SrMnSO6 (P312)

SrMnSO6 was modelled from SrMnTeO6 (P312) by replacing Te by S.

How was it computed?
Our DFT code relaxed the cell in HSE06, with our DFT code's soft PAW datasets, plane waves to 420 eV, Gaussian smearing of 0.02 eV. That geometry also served for PBEsol+SOC (VASP). A copy was also relaxed with r2SCAN (our DFT code).

Computing times, on virtual CPUs of a shared AMD EPYC server
Method | k-points | One run
HSE06 (our DFT code) | 6×6×5 | 84 s on 4 CPUs
r2SCAN (our DFT code) | 6×6×5 | 78 s on 1 CPU
PBEsol+SOC (VASP) | 6×6×5 | not given
SCAN+rVV10 (VASP) | 6×6×5 | not given
DD-RSH-CAM (VASP) | 3×3×3 | not given
PBEsol+DMFT (w2dynamics) | 12×12×8 | not given
One run is the wall time to compute the 9-atom cell from scratch, at fixed geometry with those k-points, plus any analysis of its bands, orbitals and charges, which differs between methods. One run of DD-RSH-CAM (VASP) leaves out the run for its permittivity. DMFT's k-points and times are for primitive cells, which can have fewer atoms, and one run covers its bands and all the iterations of its loop.

The formation energy's elemental references include antiferromagnetic fcc Mn and the S8 molecule. Bulk SrMnSO6 was computed with parallel spins. At its relaxed geometry under PBEsol, the lower of two antiparallel starts ends within 15 meV per magnetic atom, so the true order is left open.

Where are the atoms?
data_SrMnSO6
_symmetry_space_group_name_H-M 'P312'
_symmetry_Int_Tables_number 149
_cell_length_a 4.743
_cell_length_b 4.743
_cell_length_c 5.353
_cell_angle_alpha 90
_cell_angle_beta 90
_cell_angle_gamma 120
loop_
_atom_site_label
_atom_site_fract_x
_atom_site_fract_y
_atom_site_fract_z
O1 0.6368 0.0342 0.3211
Mn1 0.3333 0.6667 0.5
Sr1 0 0 0
S1 0.6667 0.3333 0.5

What does the calculation predict?
Property | Method and value
Band gap (eV) | HSE06 gives 3.76, r2SCAN gives 1.93, PBEsol+SOC gives 0.83
Formation energy (eV/atom) | HSE06 gives −1.737, r2SCAN gives −1.940
Spin moment per atom (μB) | HSE06 gives 0.33, r2SCAN gives 0.33, PBEsol+SOC gives 0.33
Volume per atom (Å³) | HSE06 gives 11.59, r2SCAN gives 11.68

The hybrid DD-RSH-CAM in the program VASP disagrees on the band gap, giving 4.84 eV. Dynamical mean-field theory (PBEsol+DMFT in w2dynamics; U = 6.8 eV and J = 0.76 eV on Mn d; a static U of 8 eV on O p and 3 eV on S p) describes the paramagnet at 600 K. Such results depend on U and J, and a gap is typically 0.6 eV off. The paramagnet is an insulator, whose states are 54% Mn d just below the gap and 75% just above. It has a gap of about 2.5 eV and unscreened d moments of up to 3.0 μB.

What is known of its stability?
At 0 K, PBEsol in our DFT code finds no imaginary vibration at the zone centre.